Relaxed structures: CuNbO3

A uniaxial stress strained CuNbO3 along [11-20]. Positive strain is tensile. The atoms and the rest of the lattice relaxed, so that the only stress is the imposed one.

CuNbO3 (R-3c), -1% uniaxial strain along [11-20], relaxed in PBE (VASP):
{"group": "C2/c", "cell": {"a": 9.084, "b": 5.159, "c": 5.712, "beta": 122.73}, "sites": [["Cu", "4e", 0, 0.2429, 0.75], ["Nb", "4d", 0.25, 0.25, 0.5], ["O", "4e", 0, 0.3703, 0.25], ["O", "8f", 0.1913, 0.0583, 0.7478]]}

CuNbO3 (R-3c), -2% uniaxial strain along [11-20], relaxed in PBE (VASP):
{"group": "C2/c", "cell": {"a": 9.14, "b": 5.107, "c": 5.766, "beta": 123.39}, "sites": [["Cu", "4e", 0, 0.2344, 0.75], ["Nb", "4d", 0.25, 0.25, 0.5], ["O", "4e", 0, 0.374, 0.25], ["O", "8f", 0.1911, 0.0576, 0.7452]]}

CuNbO3 (R-3c), -3% uniaxial strain along [11-20], relaxed in PBE (VASP):
{"group": "C2/c", "cell": {"a": 9.192, "b": 5.055, "c": 5.816, "beta": 123.97}, "sites": [["Cu", "4e", 0, 0.2265, 0.75], ["Nb", "4d", 0.25, 0.25, 0.5], ["O", "4e", 0, 0.3776, 0.25], ["O", "8f", 0.1907, 0.0569, 0.7426]]}

CuNbO3 (R-3c), -3% uniaxial strain along [11-20], other dimensions held, relaxed in PBE (VASP):
{"group": "C2/c", "cell": {"a": 9.026, "b": 5.055, "c": 5.662, "beta": 122.1}, "sites": [["Cu", "4e", 0, 0.2545, 0.75], ["Nb", "4d", 0.25, 0.25, 0.5], ["O", "4e", 0, 0.1335, 0.25], ["O", "8f", 0.1914, 0.4373, 0.751]]}
